MnFe2Ni8 (C2/m)

The starting structure is a calculated one from the Alexandria database (agm005970003).

How was it computed?
The geometry is from PBEsol (VASP, 500 eV cutoff) under symmetry constraints. Single-point runs followed with r2SCAN (VASP). Values from the machine-learned potential PET-OMat-S follow a separate relaxation.

Computing times, on virtual CPUs of a shared Intel Xeon server
Method | k-points | One run
PBEsol (VASP) | 9×6×9 | not given
r2SCAN (VASP) | 9×6×9 | not given
TM (VASP) | 9×6×9 | not given
PET-OMat-S | n/a | under 1 s on 1 CPU
PBEsol+DMFT (w2dynamics) | 10×6×10 | 24 min on 16 CPUs
One run is the wall time to compute the 11-atom cell from scratch, at fixed geometry with those k-points, plus any analysis of its bands, orbitals and charges, which differs between methods. DMFT's k-points and times are for primitive cells, which can have fewer atoms, and one run covers its bands and all the iterations of its loop.

The formation energy's elemental references include antiferromagnetic fcc Mn. The spins were started parallel, and another order may lie lower. The k-mesh alone can make changes of about 3% in the density of states, so its trend here is hardly resolved.

What does the calculation predict?
Property | Method and value
Formation energy (eV/atom) | PBEsol gives −0.049, PET-OMat-S gives −0.066
Spin moment per atom (μB) | PBEsol gives 1.21, r2SCAN gives 1.33
Volume per atom (Å³) | PBEsol gives 10.71, PET-OMat-S gives 11.14
Bulk modulus (GPa) | PET-OMat-S gives 174

It has no band gap in PBEsol, and the states at the Fermi level are mainly Ni d. Dynamical mean-field theory (PBEsol+DMFT in w2dynamics; U = 6.6 eV and J = 0.82 eV on Fe d; U = 6 eV and J = 0.76 eV on Mn d; U = 8.5 eV and J = 0.93 eV on Ni d) describes the paramagnet at 600 K. Such results depend on U and J. The paramagnet is a bad metal, in which d electrons of Mn and Fe scatter too strongly to form quasiparticles, so it has no mass enhancement. It has unscreened d moments of up to 3.4 μB.

What is known of its stability?
At 0 K, PET-OMat-S finds no imaginary vibration in a supercell of 22 atoms.

Where are the atoms?
{"space_group": "C2/m (No. 12)", "abc_angstrom": [12.594, 3.504, 5.54], "angles": [90, 105.4, 90], "sites": [["Mn", "2a", 0, 0, 0], ["Fe", "4i", 0.2735, 0, 0.3558], ["Ni", "4i", 0.0923, 0, 0.4557], ["Ni", "4i", 0.818, 0, 0.0902], ["Ni", "4i", 0.6381, 0, 0.1848], ["Ni", "4i", 0.4547, 0, 0.2769]]}